Crystal record: Ta3In (Cmmm)

This crystal was derived from Ta3In (P4/mmm) by relaxing it anew from a structure of space group Cmmm.

How was it computed?
r2SCAN: meta-GGA DFT (our DFT code), gave the structure
PBEsol: plane-wave DFT (our DFT code), relaxed for itself

Computing times, on virtual CPUs of a shared AMD EPYC server
Method | k-points | One run
r2SCAN (our DFT code) | 14×14×4 | 64 s on 1 CPU
r2SCAN (VASP) | 14×14×4 | not given
PBEsol (our DFT code) | 14×14×4 | 42 s on 1 CPU
r2SCAN+SOC (our DFT code) | 14×14×4 | 1.9 min on 1 CPU
SCAN+rVV10 (VASP) | 14×14×4 | not given
HSE06 (our DFT code) | 11×11×3 | 62 s on 2 CPUs
RPA@r2SCAN (VASP) | n/a | not given
One run is the wall time to compute the 4-atom cell from scratch, at fixed geometry with those k-points, plus any analysis of its bands, orbitals and charges, which differs between methods. The RPA's time for a cell covers about twenty starts of its program, on the primitive cell and several k-meshes, which count as one run.

The plasma energy is the unscreened one, from the bands' slopes on the Fermi surface, which was sampled on a fine grid of its own, and not on the k-mesh. It is not the plasmon's energy, which is shifted by transitions between bands. Among metals that have been measured, Drude fits to optical data mostly come within 10% of such values for simple and noble metals. They are up to about 40% lower for transition metals and their compounds, and lower still for strongly correlated ones. The mean over directions is a root mean square. Spin-orbit coupling can matter with Ta: in tests on metals with 5d elements, it lowered the plasma energy by 5% typically and 17% at most. The product ρλ of resistivity and mean free path follows from the Fermi surface alone, which was sampled on a fine grid of its own, and not on the k-mesh. It assumes one mean free path λ for all electrons, and gives neither ρ nor λ by itself. The smaller it is, the less resistivity a thin film's or wire's surfaces add. As a guide to real films it is rough: among metals that have been measured, fits to resistivity against thickness match it for some, and are larger for most, at times tenfold. The mean over directions is a harmonic one. Spin-orbit coupling can matter with Ta: in tests on W and Pt, it raised ρλ by 10 to 25%.

Where are the atoms?
The crystal is orthorhombic (Cmmm). Its primitive cell in extended XYZ format, in Å:
4
Lattice="1.7053 -2.3536 0 1.7053 2.3536 0 0 0 9.3818" pbc="T T T"
In 0 0 4.691
Ta 0 0 0
Ta 1.705 0 2.258
Ta 1.705 0 7.124

What does the calculation predict?
Property | Method and value
Formation energy (eV/atom) | r2SCAN gives 0.053, PBEsol gives 0.071
Volume per atom (Å³) | r2SCAN gives 18.83, PBEsol gives 18.46
Drude plasma energy (mean over directions), in eV | r2SCAN gives 5.20, PBEsol gives 5.35
Resistivity times mean free path, ρλ (mean over directions), in 10⁻¹⁶ Ω m² | r2SCAN gives 9.7, PBEsol gives 8.9

It has no band gap in r2SCAN, and the states at the Fermi level are mainly Ta d. It has none in HSE06 either.

What is known of its stability?
At 0 K, PBEsol finds it unstable against strain. In r2SCAN another structure, of space group P4/mmm, lies 48 meV/atom lower. The RPA's numerical error is about 5 meV per atom in a crystal with a clear gap and 15 in one without, or at times three times that, so it doesn't resolve smaller differences. Between two structures, the frozen 4f shell of Ta can add up to 5 meV per atom for each 1% by which their volumes differ. In RPA@r2SCAN (VASP), at the r2SCAN geometry, this crystal's formation energy from the elements is 0.050 eV/atom, and another structure, of space group P4/mmm, lies 46 meV/atom lower.